Relaxed structures: Ca2LaInS4

Biaxial strain was applied to Ca2LaInS4 in the (001) plane. Positive strain is tensile. Indices refer to the conventional cell of the ordered crystal (P2/m). The atoms and the rest of the lattice relaxed, so that the only stress is the imposed one.

Ca2LaInS4 (P2/m), relaxed in rev-vdW-DF2 (Quantum ESPRESSO):
{"group": "P2/m", "cell": {"a": 7.098, "b": 4.131, "c": 7.246, "beta": 108.58}, "sites": [["Ca", "1a", 0, 0, 0], ["Ca", "1f", 0, 0.5, 0.5], ["In", "1g", 0.5, 0, 0.5], ["La", "1e", 0.5, 0.5, 0], ["S", "2m", 0.2398, 0, 0.7584], ["S", "2n", 0.2304, 0.5, 0.2251]]}

Ca2LaInS4 (P2/m), relaxed in SCAN+rVV10 (VASP):
{"group": "P2/m", "cell": {"a": 7.098, "b": 4.143, "c": 7.259, "beta": 108.49}, "sites": [["Ca", "1a", 0, 0, 0], ["Ca", "1f", 0, 0.5, 0.5], ["In", "1g", 0.5, 0, 0.5], ["La", "1e", 0.5, 0.5, 0], ["S", "2m", 0.2415, 0, 0.7589], ["S", "2n", 0.2312, 0.5, 0.2252]]}

Ca2LaInS4 (P2/m), -2.4% biaxial strain in the (001) plane, relaxed in r2SCAN (VASP):
{"group": "P2/m", "cell": {"a": 6.96, "b": 4.06, "c": 7.438, "beta": 108.08}, "sites": [["Ca", "1a", 0, 0, 0], ["Ca", "1f", 0, 0.5, 0.5], ["In", "1g", 0.5, 0, 0.5], ["La", "1e", 0.5, 0.5, 0], ["S", "2m", 0.2412, 0, 0.7577], ["S", "2n", 0.2337, 0.5, 0.2254]]}

Ca2LaInS4 (P2/m), -2.4% biaxial strain in the (001) plane, relaxed in PBEsol (VASP):
{"group": "P2/m", "cell": {"a": 6.849, "b": 3.992, "c": 7.374, "beta": 108.29}, "sites": [["Ca", "1a", 0, 0, 0], ["Ca", "1f", 0, 0.5, 0.5], ["In", "1g", 0.5, 0, 0.5], ["La", "1e", 0.5, 0.5, 0], ["S", "2m", 0.2416, 0, 0.756], ["S", "2n", 0.236, 0.5, 0.2283]]}

Ca2LaInS4 (P2/m), -2.4% biaxial strain in the (001) plane, relaxed in SCAN+rVV10 (VASP):
{"group": "P2/m", "cell": {"a": 6.928, "b": 4.044, "c": 7.411, "beta": 108.19}, "sites": [["Ca", "1a", 0, 0, 0], ["Ca", "1f", 0, 0.5, 0.5], ["In", "1g", 0.5, 0, 0.5], ["La", "1e", 0.5, 0.5, 0], ["S", "2m", 0.2393, 0, 0.757], ["S", "2n", 0.235, 0.5, 0.2259]]}

Ca2LaInS4 (P2/m), -1.2% biaxial strain in the (001) plane, relaxed in r2SCAN (VASP):
{"group": "P2/m", "cell": {"a": 7.046, "b": 4.11, "c": 7.368, "beta": 108.28}, "sites": [["Ca", "1a", 0, 0, 0], ["Ca", "1f", 0, 0.5, 0.5], ["In", "1g", 0.5, 0, 0.5], ["La", "1e", 0.5, 0.5, 0], ["S", "2m", 0.2414, 0, 0.7587], ["S", "2n", 0.2325, 0.5, 0.2248]]}

Ca2LaInS4 (P2/m), -1.2% biaxial strain in the (001) plane, relaxed in PBEsol (VASP):
{"group": "P2/m", "cell": {"a": 6.933, "b": 4.041, "c": 7.301, "beta": 108.53}, "sites": [["Ca", "1a", 0, 0, 0], ["Ca", "1f", 0, 0.5, 0.5], ["In", "1g", 0.5, 0, 0.5], ["La", "1e", 0.5, 0.5, 0], ["S", "2m", 0.2417, 0, 0.7569], ["S", "2n", 0.2347, 0.5, 0.2275]]}

Ca2LaInS4 (P2/m), -1.2% biaxial strain in the (001) plane, relaxed in SCAN+rVV10 (VASP):
{"group": "P2/m", "cell": {"a": 7.013, "b": 4.093, "c": 7.34, "beta": 108.39}, "sites": [["Ca", "1a", 0, 0, 0], ["Ca", "1f", 0, 0.5, 0.5], ["In", "1g", 0.5, 0, 0.5], ["La", "1e", 0.5, 0.5, 0], ["S", "2m", 0.24, 0, 0.7576], ["S", "2n", 0.2334, 0.5, 0.2248]]}

Ca2LaInS4 (P2/m), +1.2% biaxial strain in the (001) plane, relaxed in r2SCAN (VASP):
{"group": "P2/m", "cell": {"a": 7.208, "b": 4.209, "c": 7.217, "beta": 108.73}, "sites": [["Ca", "1a", 0, 0, 0], ["Ca", "1e", 0.5, 0.5, 0], ["In", "1g", 0.5, 0, 0.5], ["La", "1f", 0, 0.5, 0.5], ["S", "2m", 0.2395, 0, 0.7581], ["S", "2n", 0.2245, 0.5, 0.2302]]}

Ca2LaInS4 (P2/m), +1.2% biaxial strain in the (001) plane, relaxed in PBEsol (VASP):
{"group": "P2/m", "cell": {"a": 7.101, "b": 4.139, "c": 7.136, "beta": 109.01}, "sites": [["Ca", "1a", 0, 0, 0], ["Ca", "1f", 0, 0.5, 0.5], ["In", "1g", 0.5, 0, 0.5], ["La", "1e", 0.5, 0.5, 0], ["S", "2m", 0.242, 0, 0.7589], ["S", "2n", 0.2322, 0.5, 0.2265]]}

Ca2LaInS4 (P2/m), +1.2% biaxial strain in the (001) plane, relaxed in SCAN+rVV10 (VASP):
{"group": "P2/m", "cell": {"a": 7.171, "b": 4.193, "c": 7.184, "beta": 108.77}, "sites": [["Ca", "1a", 0, 0, 0], ["Ca", "1e", 0.5, 0.5, 0], ["In", "1g", 0.5, 0, 0.5], ["La", "1f", 0, 0.5, 0.5], ["S", "2m", 0.2406, 0, 0.7588], ["S", "2n", 0.2252, 0.5, 0.2306]]}

Ca2LaInS4 (P2/m), +2.4% biaxial strain in the (001) plane, relaxed in r2SCAN (VASP):
{"group": "P2/m", "cell": {"a": 7.12, "b": 4.259, "c": 7.303, "beta": 109.01}, "sites": [["Ca", "1a", 0, 0, 0], ["Ca", "1e", 0.5, 0.5, 0], ["In", "1g", 0.5, 0, 0.5], ["La", "1f", 0, 0.5, 0.5], ["S", "2m", 0.2387, 0, 0.7579], ["S", "2n", 0.2248, 0.5, 0.2293]]}

Ca2LaInS4 (P2/m), +2.4% biaxial strain in the (001) plane, relaxed in PBEsol (VASP):
{"group": "P2/m", "cell": {"a": 7.048, "b": 4.189, "c": 7.186, "beta": 109.22}, "sites": [["Ca", "1a", 0, 0, 0], ["Ca", "1e", 0.5, 0.5, 0], ["In", "1g", 0.5, 0, 0.5], ["La", "1f", 0, 0.5, 0.5], ["S", "2m", 0.2401, 0, 0.7578], ["S", "2n", 0.2263, 0.5, 0.231]]}

Ca2LaInS4 (P2/m), +2.4% biaxial strain in the (001) plane, relaxed in rev-vdW-DF2 (Quantum ESPRESSO):
{"group": "P2/m", "cell": {"a": 7.073, "b": 4.231, "c": 7.268, "beta": 109.1}, "sites": [["Ca", "1a", 0, 0, 0], ["Ca", "1e", 0.5, 0.5, 0], ["In", "1g", 0.5, 0, 0.5], ["La", "1f", 0, 0.5, 0.5], ["S", "2m", 0.2399, 0, 0.7597], ["S", "2n", 0.2252, 0.5, 0.2283]]}

Ca2LaInS4 (P2/m), +2.4% biaxial strain in the (001) plane, relaxed in SCAN+rVV10 (VASP):
{"group": "P2/m", "cell": {"a": 7.082, "b": 4.242, "c": 7.269, "beta": 109.04}, "sites": [["Ca", "1a", 0, 0, 0], ["Ca", "1e", 0.5, 0.5, 0], ["In", "1g", 0.5, 0, 0.5], ["La", "1f", 0, 0.5, 0.5], ["S", "2m", 0.2402, 0, 0.7589], ["S", "2n", 0.2253, 0.5, 0.2299]]}

Ca2LaInS4 (P2/m), +2.4% biaxial strain in the (001) plane, other dimensions held, relaxed in r2SCAN (VASP):
{"group": "P2/m", "cell": {"a": 7.303, "b": 4.259, "c": 7.309, "beta": 108.9}, "sites": [["Ca", "1a", 0, 0, 0], ["Ca", "1f", 0, 0.5, 0.5], ["In", "1g", 0.5, 0, 0.5], ["La", "1e", 0.5, 0.5, 0], ["S", "2m", 0.2426, 0, 0.762], ["S", "2n", 0.2309, 0.5, 0.2221]]}

Ca2LaInS4 (P2/m), +2.4% biaxial strain in the (001) plane, other dimensions held, relaxed in PBEsol (VASP):
{"group": "P2/m", "cell": {"a": 7.186, "b": 4.189, "c": 7.239, "beta": 109.2}, "sites": [["Ca", "1a", 0, 0, 0], ["Ca", "1f", 0, 0.5, 0.5], ["In", "1g", 0.5, 0, 0.5], ["La", "1e", 0.5, 0.5, 0], ["S", "2m", 0.2427, 0, 0.7607], ["S", "2n", 0.233, 0.5, 0.2236]]}

Ca2LaInS4 (P2/m), +2.4% biaxial strain in the (001) plane, other dimensions held, relaxed in SCAN+rVV10 (VASP):
{"group": "P2/m", "cell": {"a": 7.269, "b": 4.242, "c": 7.277, "beta": 108.91}, "sites": [["Ca", "1a", 0, 0, 0], ["Ca", "1f", 0, 0.5, 0.5], ["In", "1g", 0.5, 0, 0.5], ["La", "1e", 0.5, 0.5, 0], ["S", "2m", 0.2417, 0, 0.7608], ["S", "2n", 0.2307, 0.5, 0.2222]]}
